Computed properties of Cs3RbO4 (C2)

This crystal was modelled from CsO (Immm) by replacing 25% of the Cs by Rb in an ordered pattern.

Method
VASP relaxed the cell in PBEsol, with PBE PAW potentials (O, Rb_sv, Cs_sv), a 520 eV cutoff, Gaussian smearing of 0.02 eV. That geometry also served for revPBE (Quantum ESPRESSO).

Computing times, on virtual CPUs of a shared server
Method | k-points | One run
PBEsol (VASP) | 5×5×3 | not given
revPBE (Quantum ESPRESSO) | 5×5×3 | 1.7 min on 2 CPUs
One run is the wall time to compute the 8-atom cell from scratch, at fixed geometry with those k-points, plus any analysis of its bands, orbitals and charges, which differs between methods.

Structure
The crystal is monoclinic (C2). Its primitive cell in fractional coordinates:
a, b, c = 5.28, 5.28, 7.585 Å; α, β, γ = 74.54°, 105.46°, 91.82°
O 0.3116 0.691 0.6966
O 0.8147 0.197 0.1845
O 0.197 0.8147 0.8155
O 0.691 0.3116 0.3034
Rb 0.7322 0.7322 0
Cs 0.2508 0.2508 0.5
Cs 0.2448 0.2448 0
Cs 0.7579 0.7579 0.5

Cs has 6 O at 2.89 to 3.07 Å; Rb has 6 O at 2.79 to 3.10 Å.

Properties
Property | Method and value
Band gap (eV) | PBEsol gives 1.72, revPBE gives 2.04
Formation energy (eV/atom) | PBEsol gives −1.116
Volume per atom (Å³) | PBEsol gives 24.53
Mean static permittivity | PBEsol gives 7.3
Harmonic-mean electron mass (m_e) | PBEsol gives 0.573
Harmonic-mean hole mass (m_e) | PBEsol gives 1.66
Mean electronic permittivity | PBEsol gives 3.17

In PBEsol the gap is indirect; the valence edge is mainly O p. Local-orbital RPBE in the program SIESTA disagrees on the volume per atom, giving 28.66 Å³.

Stability
At 0 K, PBEsol finds almost no stiffness against one strain, though local-orbital RPBE in the program SIESTA finds no imaginary vibration at the zone centre. Its PBEsol energy of mixing from CsO and RbO in the Immm structure is +4 meV/atom.